SnMnFe3O7 (P63)

The starting structure is that of Mn4SiO7 (P63), with the Mn on one of its sites replaced by Fe, and Si replaced by Sn.

Method
VASP relaxed the atoms and the lattice in PBE+U, with PBE PAW potentials (O, Mn_pv, Fe_pv, Sn_d), a 520 eV cutoff, Gaussian smearing of 0.05 eV, U = 3.9 eV on Mn d, U = 5.3 eV on Fe d and 3×3×5 k-points along the computed cell's own vectors. r2SCAN was run once at that geometry, with no U, from the same starting spins. The spins are collinear and spin–orbit coupling is left out, so no moment has an orbital part. An atom's moment is the part within a sphere round it, so the atoms' moments needn't add up to the cell's. In a test, such moments on V to Ni lay typically 0.2 to 0.4 μB from measured ordered moments. In a test, a search of spin orders like the one below ended with antiparallel spins for three in four known antiferromagnets, and with parallel ones for seven in eight ferromagnets.

Computing times, on virtual CPUs of a shared server
Method | k-points | Work | Runs | Total CPU time
PBE+U (VASP) | 3×3×5 | 1 cell of 24 atoms, relaxed | 7 | 11 h
r2SCAN (VASP) | 3×3×5 | 1 cell of 24 atoms, fixed geometry | 1 | 70 min
A total includes any relaxation, mostly from another method's geometry, and further runs for band edges, spin states, other properties or references, whose cells and meshes can differ.

The PBE+U formation energy is against the pure elements, each relaxed by the same method but with no U on Mn or Fe. It includes the fitted corrections of Wang et al. (2021) that the Materials Project uses: −0.687 eV for each O, −1.668 eV for each Mn and −2.256 eV for each Fe. In a test on known compounds, such values lay typically 0.05 eV per atom from measured enthalpies, and over 0.18 in one case of ten. It doesn't show whether the crystal is stable against other compounds.

Structure
The crystal is hexagonal (P63). Its 24-atom cell in POSCAR format:
SnMnFe3O7
1.0
8.1067 0 0
-4.0533 7.0206 0
0 0 5.1024
O Mn Fe Sn
14 2 6 2
Direct
0.6667 0.3333 0.1592
0.3333 0.6667 0.6592
0.1549 0.953 0.7471
0.953 0.7982 0.2471
0.2018 0.1549 0.2471
0.7982 0.8451 0.7471
0.047 0.2018 0.7471
0.8451 0.047 0.2471
0.3714 0.8981 0.2297
0.8981 0.5267 0.7297
0.4733 0.3714 0.7297
0.5267 0.6286 0.2297
0.6286 0.1019 0.7297
0.1019 0.4733 0.2297
0 0 0.4956
0 0 0.9956
0.717 0.5983 0.9893
0.4017 0.1187 0.9893
0.8813 0.283 0.9893
0.1187 0.717 0.4893
0.5983 0.8813 0.4893
0.283 0.4017 0.4893
0.3333 0.6667 0.039
0.6667 0.3333 0.539

Spin moments in μB, in the same order of atoms:
PBE+U: 0.04 −0.04 0.00 0.00 0.00 0.00 0.00 0.00 −0.01 0.01 0.01 −0.01 0.01 −0.01 3.26 −3.26 3.73 3.73 3.73 −3.73 −3.73 −3.73 0.01 −0.01
r2SCAN: 0.09 −0.09 0.02 −0.02 −0.02 0.02 0.02 −0.02 −0.01 0.01 0.01 −0.01 0.01 −0.01 3.16 −3.16 3.66 3.66 3.66 −3.66 −3.66 −3.66 0.01 −0.01

Results
Net spin moment of the 24-atom cell: PBE+U gives 0.00 μB, r2SCAN gives 0.00 μB
Formation energy: PBE+U gives −1.647 eV/atom
Volume: PBE+U gives 12.10 Å³ per atom

In PBE+U the state given has antiparallel spins that cancel, and a gap at the computed k-points. Its spins started with sizes of 5 μB on Mn and 5 μB on Fe. The crystal was first relaxed from a start with parallel spins, and two other patterns of signs were then tried at that geometry. The lower lay 12 meV per atom of Fe or Mn below the first state, so it was relaxed in its turn and is the one given. The first had parallel spins, with a net moment of 30.00 μB for this cell. An order that wasn't tried may lie lower. The relaxation kept the symmetry of the atoms and their starting spins. Any distortions of under 0.02 Å were then averaged out.